Relaxed structures: Sn2GeSi7

One point defect at a time was put into Sn2GeSi7: Si vacancy (site 3 of 7); Si vacancy (site 4 of 7); Ge-on-Si antisite (site 4 of 7). The perfect cell has 30 atoms. Its lattice was held, and the atoms relaxed.

Sn2GeSi7 (Imm2), relaxed in PBEsol (VASP):
{"group": "Imm2", "cell": {"a": 3.995, "b": 4.02, "c": 28.401}, "sites": [["Ge", "2b", 0, 0.5, 0.7475], ["Si", "2a", 0, 0, 0.0896], ["Si", "2a", 0, 0, 0.4983], ["Si", "2a", 0, 0, 0.7008], ["Si", "2a", 0, 0, 0.9065], ["Si", "2b", 0, 0.5, 0.3608], ["Si", "2b", 0, 0.5, 0.5439], ["Si", "2b", 0, 0.5, 0.9521], ["Sn", "2a", 0, 0, 0.3055], ["Sn", "2b", 0, 0.5, 0.1449]]}

A neutral Si vacancy (site 3 of 7) in Sn2GeSi7 (Imm2), 30-atom cell, relaxed in r2SCAN (VASP):
29
Lattice="4.0103 4.0129 0 8.0207 -4.0129 0 -2.0052 -2.0065 -14.2717" pbc="T T T"
Si 0.019 -1.971 -12.975
Si 3.991 -2.042 -12.975
Si 8.021 -2.006 -12.935
Si 5.973 -1.981 -11.662
Si 2.047 1.981 -11.662
Si 2.005 -2.006 -11.631
Sn 6.015 -4.013 -10.096
Sn 2.405 -0.001 -9.993
Sn 5.616 0.001 -9.993
Si 0.139 0.004 -8.535
Si 7.882 -0.004 -8.535
Ge 3.98 -1.907 -7.389
Ge 4.041 1.907 -7.389
Ge 8.021 -2.006 -7.183
Sn 2.005 -2.006 -5.655
Sn 5.935 -2.024 -5.63
Sn 2.086 2.024 -5.63
Si 2.013 0.008 -4.02
Si 6.007 -0.008 -4.02
Si 10.026 0 -3.989
Si 0.013 0.013 -2.701
Si 4.01 0 -2.685
Si 8.008 -0.013 -2.701
Si 4.004 -2.022 -1.355
Si 8.021 -2.006 -1.356
Si 4.017 2.022 -1.355
Si 6.016 -2.028 -0.034
Si 10.025 -1.985 -0.034
Si 6.015 2.006 -0.011

A neutral Si vacancy (site 3 of 7) in Sn2GeSi7 (Imm2), 30-atom cell, relaxed in PBEsol (VASP):
29
Lattice="3.9949 4.0204 0 7.9898 -4.0204 0 -1.9974 -2.0102 -14.2003" pbc="T T T"
Si 0.022 -1.98 -12.897
Si 3.973 -2.041 -12.897
Si 7.99 -2.01 -12.861
Si 5.953 -1.969 -11.586
Si 2.037 1.969 -11.586
Si 1.997 -2.01 -11.541
Sn 5.992 -4.02 -10.039
Sn 2.401 0 -9.884
Sn 5.589 0 -9.884
Si 0.124 -0.022 -8.465
Si 7.866 0.022 -8.465
Ge 3.962 -1.79 -7.441
Ge 4.028 1.79 -7.441
Ge 7.99 -2.01 -7.138
Sn 1.997 -2.01 -5.662
Sn 5.873 -2.02 -5.614
Sn 2.117 2.02 -5.614
Si 2.004 0 -4.016
Si 5.986 0 -4.016
Si 9.987 0 -3.987
Si 8.002 -4.004 -2.692
Si 3.995 0 -2.677
Si 7.978 -0.016 -2.692
Si 3.992 -2.026 -1.353
Si 3.998 2.026 -1.353
Si 7.99 -2.01 -1.349
Si 5.994 -2.031 -0.025
Si 9.985 -1.99 -0.025
Si 5.992 2.01 -0.007

A neutral Si vacancy (site 4 of 7) in Sn2GeSi7 (Imm2), 30-atom cell, relaxed in r2SCAN (VASP):
29
Lattice="4.0103 4.0129 0 8.0207 -4.0129 0 -2.0052 -2.0065 -14.2717" pbc="T T T"
Si 3.869 -3.907 -14.24
Si 7.998 -3.905 -14.216
Si 3.925 0.111 -14.165
Si -0.001 -1.863 -12.864
Si 3.931 -1.931 -12.873
Si 7.849 -1.885 -12.926
Si 5.918 -2.299 -11.611
Si 1.961 -1.928 -11.543
Sn 5.903 -5.251 -11.362
Sn 6.096 -0.126 -10.001
Sn 1.731 0.174 -9.909
Si 7.464 -4.005 -8.475
Si 8.369 -0.037 -8.497
Si 3.937 0.014 -8.432
Ge 3.959 -2.036 -7.166
Ge 7.928 -2.003 -7.158
Ge 3.909 2.053 -7.137
Sn 9.93 -2 -5.458
Sn 1.935 -1.949 -5.488
Sn 5.934 -1.906 -5.457
Si 1.928 0.049 -3.866
Si 5.928 0.078 -3.865
Si 9.941 0.06 -3.897
Si 7.94 -3.934 -2.579
Si 3.924 0.093 -2.573
Si 7.938 0.082 -2.569
Si 3.896 -1.905 -1.268
Si 3.953 2.102 -1.258
Si 7.942 -1.927 -1.233

A neutral Si vacancy (site 4 of 7) in Sn2GeSi7 (Imm2), 30-atom cell, relaxed in PBEsol (VASP):
29
Lattice="3.9949 4.0204 0 7.9898 -4.0204 0 -1.9974 -2.0102 -14.2003" pbc="T T T"
Si 3.861 -3.914 -14.142
Si 7.967 -3.906 -14.113
Si 3.908 0.116 -14.072
Si -0.018 -1.865 -12.766
Si 3.929 -1.928 -12.788
Si 7.832 -1.883 -12.813
Si 5.9 -2.31 -11.502
Si 1.954 -1.935 -11.468
Sn 5.887 -5.21 -11.216
Sn 6.087 -0.121 -9.935
Sn 1.698 0.163 -9.845
Si 7.316 -4.028 -8.52
Si 8.427 -0.053 -8.526
Si 3.919 0.008 -8.396
Ge 3.952 -2.073 -7.169
Ge 7.898 -2.024 -7.197
Ge 3.888 2.076 -7.146
Sn 1.927 -1.95 -5.483
Sn 9.88 -2.012 -5.452
Sn 5.926 -1.906 -5.455
Si 1.923 0.044 -3.852
Si 5.906 0.081 -3.856
Si 9.903 0.061 -3.894
Si 7.909 -3.941 -2.56
Si 3.912 0.094 -2.553
Si 7.91 0.087 -2.552
Si 3.882 -1.906 -1.248
Si 7.916 -1.926 -1.212
Si 3.937 2.105 -1.24

A neutral Ge-on-Si antisite (site 4 of 7) in Sn2GeSi7 (Imm2), 30-atom cell, relaxed in r2SCAN (VASP):
30
Lattice="4.0103 4.0129 0 8.0207 -4.0129 0 -2.0052 -2.0065 -14.2717" pbc="T T T"
Ge 0 -2.006 -13.005
Si 4.016 -2.013 -13.007
Si 8.015 -2 -13.007
Si 2.038 -2.006 -11.683
Si 6.016 -2.006 -11.709
Si 9.993 -2.007 -11.683
Sn 6.01 -4.007 -10.115
Sn 2.005 0 -10.107
Sn 6.021 -0.006 -10.115
Si -0.004 -0.003 -8.536
Si 4.014 0.003 -8.536
Si 8.021 0 -8.53
Ge 4.008 -2.004 -7.201
Ge 8.023 -2.009 -7.201
Ge 4.01 2.006 -7.201
Sn 2.004 -2.005 -5.563
Sn 6.016 -2.006 -5.564
Sn 2.007 2.005 -5.563
Si 2.005 0 -3.985
Si 6.013 0.001 -3.986
Si 10.028 -0.001 -3.986
Si 0.003 0.003 -2.687
Si 4.007 -0.003 -2.687
Si 8.021 0 -2.692
Si 4.013 -2.011 -1.373
Si 8.018 -2.002 -1.373
Si 4.01 2.006 -1.378
Si 6.016 -2.006 -0.052
Si 10.026 -1.977 -0.072
Si 6.015 1.977 -0.072

A neutral Ge-on-Si antisite (site 4 of 7) in Sn2GeSi7 (Imm2), 30-atom cell, relaxed in PBEsol (VASP):
30
Lattice="3.9949 4.0204 0 7.9898 -4.0204 0 -1.9974 -2.0102 -14.2003" pbc="T T T"
Ge 0 -2.01 -12.953
Si 4.001 -2.017 -12.953
Si 7.984 -2.004 -12.953
Si 5.992 -2.01 -11.657
Si 2.029 -2.01 -11.631
Si 9.955 -2.011 -11.631
Sn 5.986 -4.014 -10.076
Sn 1.997 0 -10.067
Sn 5.999 -0.006 -10.076
Si -0.004 -0.003 -8.491
Si 3.999 0.003 -8.491
Si 7.99 0 -8.484
Ge 3.993 -2.007 -7.168
Ge 7.991 -2.013 -7.168
Ge 3.995 2.01 -7.168
Sn 1.996 -2.008 -5.523
Sn 5.992 -2.01 -5.523
Sn 1.999 2.008 -5.523
Si 1.997 0 -3.956
Si 5.99 0.002 -3.957
Si 9.99 -0.002 -3.957
Si 0.003 0.003 -2.664
Si 3.992 -0.003 -2.664
Si 7.99 0 -2.669
Si 3.998 -2.015 -1.366
Si 7.986 -2.005 -1.366
Si 3.995 2.01 -1.371
Si 5.992 -2.01 -0.053
Si 9.987 -1.98 -0.073
Si 5.992 1.98 -0.073
